Relaxed structures: V2HfTa2C5

Films of V2HfTa2C5 with (010) faces were cut to different thicknesses. Each has the bulk's composition, and bare surfaces. Indices refer to the conventional cell of the ordered crystal (Imm2). The in-plane lattice was held at the bulk's, and all atoms relaxed.

The (010) surface of V2HfTa2C5 (Imm2), 4.4 Å film, relaxed in PBE (Quantum ESPRESSO):
20
Lattice="15.5518 0 0 0 3.1211 0 0 0 15.2066" pbc="T T F"
C 9.373 0 6.24
Hf 7.707 1.561 6.315
C 12.525 0 6.368
Ta 10.95 1.561 6.415
C 6.037 0 6.489
Ta 14.095 1.561 6.649
C 0.11 0 6.675
C 3.067 0 6.695
V 4.518 1.561 6.778
V 1.603 1.561 6.898
V 9.378 0 8.309
V 12.293 0 8.429
C 7.886 1.561 8.532
C 10.842 1.561 8.511
Ta 6.319 0 8.558
C 13.813 1.561 8.718
Ta 3.174 0 8.792
C 4.749 1.561 8.839
Hf 15.483 0 8.892
C 1.597 1.561 8.967

The (010) surface of V2HfTa2C5 (Imm2), 6.6 Å film, relaxed in PBE (Quantum ESPRESSO):
30
Lattice="15.5518 0 0 0 3.1211 0 0 0 17.4132" pbc="T T F"
C 0.08 0 6.422
C 3.093 0 6.492
C 6.053 0 6.465
C 9.376 0 6.465
C 12.477 0 6.462
Hf 7.734 1.561 6.504
Ta 14.036 1.561 6.616
V 1.618 1.561 6.703
V 4.586 1.561 6.721
Ta 10.914 1.561 6.678
Hf 0.033 0 8.707
Ta 3.135 0 8.707
Ta 6.215 0 8.707
V 9.292 0 8.707
V 12.445 0 8.707
C 1.613 1.561 8.707
C 4.661 1.561 8.707
C 7.804 1.561 8.707
C 10.887 1.561 8.707
C 13.934 1.561 8.707
V 1.618 1.561 10.71
V 4.586 1.561 10.692
Ta 10.914 1.561 10.736
Ta 14.036 1.561 10.797
C 3.093 0 10.921
C 6.053 0 10.949
C 9.376 0 10.948
Hf 7.734 1.561 10.909
C 0.08 0 10.991
C 12.477 0 10.951

The (010) surface of V2HfTa2C5 (Imm2), 8.8 Å film, relaxed in PBE (Quantum ESPRESSO):
40
Lattice="15.5518 0 0 0 3.1211 0 0 0 19.6198" pbc="T T F"
C 9.38 0 6.415
C 12.492 0 6.444
Hf 7.711 1.561 6.441
C 0.105 0 6.471
C 6.033 0 6.476
C 3.09 0 6.58
Ta 10.928 1.561 6.62
Ta 14.068 1.561 6.606
V 1.614 1.561 6.777
V 4.546 1.561 6.767
C 7.815 1.561 8.596
C 10.894 1.561 8.627
Ta 6.207 0 8.723
V 9.306 0 8.713
C 4.657 1.561 8.738
C 13.925 1.561 8.666
Hf 0.019 0 8.79
Ta 3.133 0 8.847
V 12.442 0 8.773
C 1.601 1.561 8.769
V 4.666 1.561 10.847
Hf 7.795 1.561 10.83
Ta 10.909 1.561 10.773
C 9.377 0 10.851
C 12.433 0 10.882
V 1.53 1.561 10.906
Ta 13.983 1.561 10.896
C 0.039 0 11.024
C 3.118 0 10.992
C 6.149 0 10.954
V 9.39 0 12.843
V 12.322 0 12.853
Ta 3.152 0 13
Ta 6.292 0 13.014
C 10.866 1.561 13.039
C 7.881 1.561 13.149
C 13.809 1.561 13.144
Hf 15.487 0 13.179
C 1.604 1.561 13.204
C 4.717 1.561 13.176
